Relaxed structures: RbKCl2

The amount of Sr in RbKCl2 was varied, by putting it in place of one Rb atom in cells of 32 and 16 atoms. In each cell the atoms and the lattice relaxed.

Sr substituting for Rb in RbKCl2 (P4/mmm), 12.5% Sr, relaxed in PBE (VASP):
{"group": "I4mm", "cell": {"a": 7.912, "c": 31.521}, "sites": [["Cl", "8c", 0.231, 0.231, 0.9398], ["Cl", "8c", 0.2341, 0.2341, 0.0582], ["Cl", "8c", 0.2491, 0.2491, 0.6902], ["Cl", "8c", 0.2495, 0.2495, 0.3138], ["K", "2a", 0, 0, 0.2503], ["K", "2a", 0, 0, 0.368], ["K", "2a", 0, 0, 0.7507], ["K", "2a", 0, 0, 0.8699], ["K", "4b", 0, 0.5, 0.2519], ["K", "4b", 0, 0.5, 0.3738], ["Rb", "2a", 0, 0, 0.1291], ["Rb", "2a", 0, 0, 0.497], ["Rb", "2a", 0, 0, 0.6272], ["Rb", "4b", 0, 0.5, 0.1266], ["Rb", "4b", 0, 0.5, 0.4991], ["Sr", "2a", 0, 0, 0.9973]]}

Sr substituting for Rb in RbKCl2 (P4/mmm), 25% Sr, spin-polarized, relaxed in PBE (VASP):
16
Lattice="0.0334 0.0444 5.7043 -0.0334 -5.7043 -0.0444 16.069 2.9689 2.9689" pbc="T T T"
Cl 2.24 -0.042 2.562
Rb 4.147 -3.005 2.664
K 8.049 -2.965 2.704
Cl 6.167 -0.172 2.669
K 11.872 -2.891 2.778
Cl 9.972 -0.043 2.78
Cl 13.695 -0.174 2.916
Sr 15.988 -1.47 4.199
Cl 6.167 -3 5.497
Cl 13.695 -2.753 5.495
Rb 4.182 -0.164 5.505
Cl 2.24 -3.108 5.627
Cl 9.972 -2.89 5.626
K 8.086 -0.087 5.582
K 11.908 -0.015 5.654
Rb 16.015 1.405 7.074
